Relaxed structures: Mo2Co

Hydrostatic pressure was applied to Mo2Co. The atoms and the lattice relaxed at each pressure.

Mo2Co (Fm-3m), at 4 GPa, relaxed in PBEsol (GPAW):
{"group": "Fm-3m", "cell": {"a": 5.639}, "sites": [["Co", "4a", 0, 0, 0], ["Mo", "8c", 0.25, 0.25, 0.25]]}

Mo2Co (Fm-3m), at 8 GPa, relaxed in PBEsol (GPAW):
{"group": "Fm-3m", "cell": {"a": 5.61}, "sites": [["Co", "4a", 0, 0, 0], ["Mo", "8c", 0.25, 0.25, 0.25]]}

Mo2Co (Fm-3m), at 16 GPa, relaxed in PBEsol (GPAW):
{"group": "Fm-3m", "cell": {"a": 5.556}, "sites": [["Co", "4a", 0, 0, 0], ["Mo", "8c", 0.25, 0.25, 0.25]]}
